Relaxed structures: Nb3Ru

Biaxial strain was applied to Nb3Ru in the (001) plane. Positive strain is tensile. Indices refer to the conventional cell of the ordered crystal (Cmcm). On the cubic axes of the simpler crystal in which Nb and Ru aren't told apart, (001) is of the type {110}. The atoms and the rest of the lattice relaxed, so that the only stress is the imposed one.

Nb3Ru (Cmcm), relaxed in r2SCAN (VASP):
{"group": "Cmcm", "cell": {"a": 6.453, "b": 9.083, "c": 4.558}, "sites": [["Nb", "4c", 0, 0.1247, 0.75], ["Nb", "8g", 0.248, 0.3754, 0.75], ["Ru", "4c", 0, 0.3747, 0.25]]}

Nb3Ru (Cmcm), relaxed in PBEsol (VASP):
{"group": "Cmcm", "cell": {"a": 6.396, "b": 9.017, "c": 4.52}, "sites": [["Nb", "4c", 0, 0.1251, 0.75], ["Nb", "8g", 0.2481, 0.3753, 0.75], ["Ru", "4c", 0, 0.3748, 0.25]]}

Nb3Ru (Cmcm), +1% biaxial strain in the (001) plane, relaxed in r2SCAN (VASP):
{"group": "Cmcm", "cell": {"a": 6.518, "b": 9.174, "c": 4.513}, "sites": [["Nb", "4c", 0, 0.1247, 0.25], ["Nb", "8g", 0.2477, 0.3753, 0.25], ["Ru", "4c", 0, 0.3748, 0.75]]}

Nb3Ru (Cmcm), +1% biaxial strain in the (001) plane, relaxed in PBEsol (VASP):
{"group": "Cmcm", "cell": {"a": 6.46, "b": 9.107, "c": 4.474}, "sites": [["Nb", "4c", 0, 0.1252, 0.75], ["Nb", "8g", 0.2479, 0.3753, 0.75], ["Ru", "4c", 0, 0.375, 0.25]]}

Nb3Ru (Cmcm), +2% biaxial strain in the (001) plane, relaxed in r2SCAN (VASP):
{"group": "Cmcm", "cell": {"a": 6.582, "b": 9.265, "c": 4.466}, "sites": [["Nb", "4c", 0, 0.1247, 0.25], ["Nb", "8g", 0.2474, 0.3753, 0.25], ["Ru", "4c", 0, 0.3749, 0.75]]}

Nb3Ru (Cmcm), +2% biaxial strain in the (001) plane, relaxed in PBEsol (VASP):
{"group": "Cmcm", "cell": {"a": 6.524, "b": 9.198, "c": 4.43}, "sites": [["Nb", "4c", 0, 0.1252, 0.25], ["Nb", "8g", 0.2476, 0.3753, 0.25], ["Ru", "4c", 0, 0.3752, 0.75]]}

Nb3Ru (Cmcm), +3% biaxial strain in the (001) plane, relaxed in r2SCAN (VASP):
{"group": "Cmcm", "cell": {"a": 6.647, "b": 9.356, "c": 4.421}, "sites": [["Nb", "4c", 0, 0.1247, 0.25], ["Nb", "8g", 0.2469, 0.3753, 0.25], ["Ru", "4c", 0, 0.375, 0.75]]}

Nb3Ru (Cmcm), +3% biaxial strain in the (001) plane, relaxed in PBEsol (VASP):
{"group": "Cmcm", "cell": {"a": 6.588, "b": 9.288, "c": 4.387}, "sites": [["Nb", "4c", 0, 0.1253, 0.25], ["Nb", "8g", 0.2472, 0.3753, 0.25], ["Ru", "4c", 0, 0.3753, 0.75]]}

Nb3Ru (Cmcm), +3% biaxial strain in the (001) plane, other dimensions held, relaxed in r2SCAN (VASP):
{"group": "Cmcm", "cell": {"a": 6.647, "b": 9.356, "c": 4.559}, "sites": [["Nb", "4c", 0, 0.124, 0.25], ["Nb", "8g", 0.2471, 0.3754, 0.25], ["Ru", "4c", 0, 0.3744, 0.75]]}

Nb3Ru (Cmcm), +3% biaxial strain in the (001) plane, other dimensions held, relaxed in PBEsol (VASP):
{"group": "Cmcm", "cell": {"a": 6.588, "b": 9.288, "c": 4.52}, "sites": [["Nb", "4c", 0, 0.1246, 0.25], ["Nb", "8g", 0.2473, 0.3753, 0.25], ["Ru", "4c", 0, 0.3746, 0.75]]}
